Relaxed structures: MnAl

In MnAl, one Al atom in 16 was replaced by Ni, In or Hg. All runs used one cell of 32 atoms, in which the atoms and the lattice relaxed.

Ni substituting for Al in MnAl (Pm-3m), 1 in 16, spin-polarized, relaxed in PBEsol:
{"group": "Fm-3m", "cell": {"a": 11.638}, "sites": [["Al", "4b", 0, 0, 0.5], ["Al", "8c", 0.25, 0.25, 0.25], ["Al", "24d", 0, 0.25, 0.25], ["Al", "24e", 0, 0, 0.2495], ["Mn", "32f", 0.124, 0.124, 0.124], ["Mn", "32f", 0.1248, 0.1248, 0.3752], ["Ni", "4a", 0, 0, 0]]}

In substituting for Al in MnAl (Pm-3m), 1 in 16, spin-polarized, relaxed in PBEsol:
{"group": "Fm-3m", "cell": {"a": 11.721}, "sites": [["Al", "4b", 0, 0, 0.5], ["Al", "8c", 0.25, 0.25, 0.25], ["Al", "24d", 0, 0.25, 0.25], ["Al", "24e", 0, 0, 0.2521], ["In", "4a", 0, 0, 0], ["Mn", "32f", 0.1255, 0.1255, 0.3745], ["Mn", "32f", 0.1279, 0.1279, 0.1279]]}

Hg substituting for Al in MnAl (Pm-3m), 1 in 16, spin-polarized, relaxed in PBEsol:
{"group": "Fm-3m", "cell": {"a": 11.732}, "sites": [["Al", "4b", 0, 0, 0.5], ["Al", "8c", 0.25, 0.25, 0.25], ["Al", "24d", 0, 0.25, 0.25], ["Al", "24e", 0, 0, 0.252], ["Hg", "4a", 0, 0, 0], ["Mn", "32f", 0.1256, 0.1256, 0.3744], ["Mn", "32f", 0.1284, 0.1284, 0.1284]]}
